Relaxed structures: Zr2Si

Films of Zr2Si with (100) faces were cut to different thicknesses. Each has the bulk's composition, and bare surfaces. The in-plane lattice was held at the bulk's, and all atoms relaxed.

The (100) surface of Zr2Si (I4/mcm), 6.6 Å film, relaxed in PBEsol (Quantum ESPRESSO):
12
Lattice="5.2623 0 0 0 6.5523 0 0 0 18.3468" pbc="T T F"
Zr 2.631 1.132 6.652
Zr 0 5.421 6.652
Si 1.316 3.276 7.588
Si 3.947 3.276 7.588
Zr 0 1.031 8.542
Zr 2.631 5.522 8.542
Zr 2.631 2.246 9.805
Zr 0 4.307 9.805
Si 1.316 0 10.759
Si 3.947 0 10.759
Zr 0 2.145 11.695
Zr 2.631 4.408 11.695

The (100) surface of Zr2Si (I4/mcm), 9.8 Å film, relaxed in PBEsol (Quantum ESPRESSO):
18
Lattice="5.2623 0 0 0 6.5523 0 0 0 21.6253" pbc="T T F"
Zr 2.631 1.122 6.649
Zr 0 5.431 6.649
Si 1.316 3.276 7.569
Si 3.947 3.276 7.569
Zr 0 1.024 8.556
Zr 2.631 5.528 8.556
Zr 2.631 2.236 9.777
Zr 0 4.316 9.777
Si 1.316 0 10.813
Si 3.947 0 10.813
Zr 0 2.236 11.849
Zr 2.631 4.316 11.849
Zr 2.631 1.024 13.069
Zr 0 5.528 13.069
Si 1.316 3.276 14.056
Si 3.947 3.276 14.056
Zr 0 1.122 14.977
Zr 2.631 5.431 14.977

The (100) surface of Zr2Si (I4/mcm), 13.1 Å film, relaxed in PBEsol (Quantum ESPRESSO):
24
Lattice="5.2623 0 0 0 6.5523 0 0 0 24.9037" pbc="T T F"
Zr 2.631 1.129 6.634
Zr 0 5.423 6.634
Si 1.316 3.276 7.576
Si 3.947 3.276 7.576
Zr 0 1.015 8.549
Zr 2.631 5.538 8.549
Zr 2.631 2.244 9.778
Zr 0 4.308 9.778
Si 1.316 0 10.807
Si 3.947 0 10.807
Zr 0 2.236 11.859
Zr 2.631 4.317 11.859
Zr 2.631 1.041 13.045
Zr 0 5.512 13.045
Si 1.316 3.276 14.097
Si 3.947 3.276 14.097
Zr 0 1.032 15.125
Zr 2.631 5.521 15.125
Zr 2.631 2.261 16.355
Zr 0 4.291 16.355
Si 1.316 0 17.328
Si 3.947 0 17.328
Zr 0 2.147 18.27
Zr 2.631 4.405 18.27
